Computed properties of SnCd5Se5Te (P3m1)

This crystal was derived from SnGe5Se5Te (P3m1; itself made from GeSe by substitution) by replacing Ge by Cd.

Structure relaxed by r2SCAN in our DFT code. Relaxed separately: PBEsol (our DFT code) and the machine-learned potential PET-OMat-S.

Computing times, on virtual CPUs of a shared AMD EPYC server
Method | k-points | One run
r2SCAN (our DFT code) | 8×8×2 | 70 s on 1 CPU
r2SCAN (VASP) | 8×8×2 | not given
PBEsol (our DFT code) | 8×8×2 | 68 s on 1 CPU
OFR2 (VASP) | 8×8×2 | not given
TPSS (VASP) | 8×8×2 | not given
HSE06 (our DFT code) | 8×8×2 | 2 min on 8 CPUs
PET-OMat-S | n/a | under 1 s on 1 CPU
One run is the wall time to compute the 12-atom cell from scratch, at fixed geometry with those k-points, plus any analysis of its bands, orbitals and charges, which differs between methods.

A machine-learned potential finds that this structure, once disturbed, distorts and gains at least 27 meV per atom. The density of states is a broadened average over interpolated bands, and can be 20% or more from the value at the Fermi level itself.

Property | r2SCAN | PBEsol | PET-OMat-S
Formation energy (eV/atom) | −0.570 | −0.438 | −0.434
Volume per atom (Å³) | 24.48 | 23.65 | 25.24
Bulk modulus (GPa) | n/a | 66 | n/a
Density of states within 0.4 eV of E_F (states/eV per atom) | 0.13 | 0.16 | n/a
Shear modulus (GPa) | n/a | 28 | n/a
Debye temperature from elasticity (K) | n/a | 231 | n/a

It has no band gap in r2SCAN. It has none in HSE06 either.

At 0 K, PET-OMat-S finds it unstable, with imaginary vibration at the zone centre (down to 31i cm⁻¹).

Trigonal, P3m1 (No. 156), with a = 4.110 Å, c = 20.076 Å
Cd 1a (0, 0, 0.0122), 1b (1/3, 2/3, 0.1720), 1c (2/3, 1/3, 0.3315), 1a (0, 0, 0.4913), 1c (2/3, 1/3, 0.8314)
Se 1c (2/3, 1/3, 0.0916), 1a (0, 0, 0.2525), 1b (1/3, 2/3, 0.4137), 1c (2/3, 1/3, 0.5727), 1a (0, 0, 0.7501)
Sn 1b (1/3, 2/3, 0.6613)
Te 1b (1/3, 2/3, 0.9198)